Relaxed structures: CaLaZnIn

The outermost plane of Ca on both faces of a (110) film of CaLaZnIn was replaced by Sr, Ba or Eu. The film has 12 atoms in its cell. They relaxed, at the in-plane lattice that an earlier step gave it.

A (110) film of CaLaZnIn, about 8 Å thick, relaxed in PBEsol:
12
Lattice="7.5416 0 0 0 5.3327 0 0 0 18.3327" pbc="T T F"
In 1.818 0 6.422
Ca 3.752 2.666 6.422
La 0.022 2.666 6.648
Zn 5.747 0 6.763
Ca 0.054 0 9.166
La 3.712 0 9.166
Zn 1.919 2.666 9.166
In 5.575 2.666 9.166
Zn 5.747 0 11.57
La 0.022 2.666 11.685
In 1.818 0 11.911
Ca 3.752 2.666 11.91

A (110) film of CaLaZnIn, about 8 Å thick, relaxed in r2SCAN:
12
Lattice="7.5416 0 0 0 5.3327 0 0 0 18.3327" pbc="T T F"
In 1.823 0 6.352
Ca 3.755 2.666 6.356
La 0.019 2.666 6.599
Zn 5.744 0 6.711
Ca 0.053 0 9.166
La 3.708 0 9.166
Zn 1.921 2.666 9.166
In 5.573 2.666 9.166
Zn 5.744 0 11.622
La 0.019 2.666 11.734
In 1.823 0 11.981
Ca 3.755 2.666 11.976

A (110) film of CaLaZnIn, about 8 Å thick, with Sr for the outermost Ca, relaxed in PBEsol:
12
Lattice="7.5416 0 0 0 5.3327 0 0 0 18.4897" pbc="T T F"
Sr 3.797 2.666 6.216
In 1.728 0 6.514
Zn 5.825 0 6.818
La 0.008 2.666 6.757
Ca 0.036 0 9.245
La 3.711 0 9.245
Zn 1.939 2.666 9.245
In 5.534 2.666 9.245
Zn 5.825 0 11.672
La 0.008 2.666 11.732
In 1.728 0 11.976
Sr 3.797 2.666 12.274

A (110) film of CaLaZnIn, about 8 Å thick, with Sr for the outermost Ca, relaxed in r2SCAN:
12
Lattice="7.5416 0 0 0 5.3327 0 0 0 18.4897" pbc="T T F"
Sr 3.801 2.666 6.117
In 1.72 0 6.452
La 0.006 2.666 6.723
Zn 5.837 0 6.766
Ca 0.034 0 9.245
La 3.705 0 9.245
Zn 1.949 2.666 9.245
In 5.521 2.666 9.245
Zn 5.837 0 11.724
La 0.006 2.666 11.767
In 1.72 0 12.038
Sr 3.801 2.666 12.372

A (110) film of CaLaZnIn, about 8 Å thick, with Ba for the outermost Ca, relaxed in PBEsol:
12
Lattice="7.5416 0 0 0 5.3327 0 0 0 18.4897" pbc="T T F"
Ba 3.858 2.666 5.924
In 1.709 0 6.524
Zn 5.831 0 6.835
La 0 2.666 6.794
Ca 0.02 0 9.245
La 3.685 0 9.245
Zn 1.966 2.666 9.245
In 5.47 2.666 9.245
Zn 5.831 0 11.654
La 0 2.666 11.696
In 1.709 0 11.965
Ba 3.858 2.666 12.565

A (110) film of CaLaZnIn, about 8 Å thick, with Ba for the outermost Ca, relaxed in r2SCAN:
12
Lattice="7.5416 0 0 0 5.3327 0 0 0 18.4897" pbc="T T F"
Ba 3.86 2.666 5.776
In 1.689 0 6.461
Zn 5.854 0 6.787
La 0 2.666 6.774
Ca 0.02 0 9.245
La 3.678 0 9.245
Zn 1.986 2.666 9.245
In 5.447 2.666 9.245
Zn 5.854 0 11.703
La 0 2.666 11.715
In 1.689 0 12.029
Ba 3.86 2.666 12.714

A (110) film of CaLaZnIn, about 8 Å thick, with Eu for the outermost Ca, spin-polarized, relaxed in PBEsol:
12
Lattice="7.5416 0 0 0 5.3327 0 0 0 18.4897" pbc="T T F"
In 1.813 0 6.514
Eu 3.787 2.666 6.492
La 0.005 2.666 6.675
Zn 5.732 0 6.827
Ca 0.038 0 9.245
La 3.711 0 9.245
Zn 1.88 2.666 9.245
In 5.633 2.666 9.245
Zn 5.732 0 11.662
La 0.005 2.666 11.814
In 1.813 0 11.975
Eu 3.787 2.666 11.997

A (110) film of CaLaZnIn, about 8 Å thick, with Eu for the outermost Ca, spin-polarized, relaxed in r2SCAN:
12
Lattice="7.5416 0 0 0 5.3327 0 0 0 18.4897" pbc="T T F"
Eu 3.805 2.666 6.322
In 1.777 0 6.449
La 7.54 2.666 6.65
Zn 5.772 0 6.771
Ca 0.036 0 9.245
La 3.704 0 9.245
Zn 1.901 2.666 9.245
In 5.591 2.666 9.245
Zn 5.772 0 11.719
La 7.54 2.666 11.84
In 1.777 0 12.041
Eu 3.805 2.666 12.167
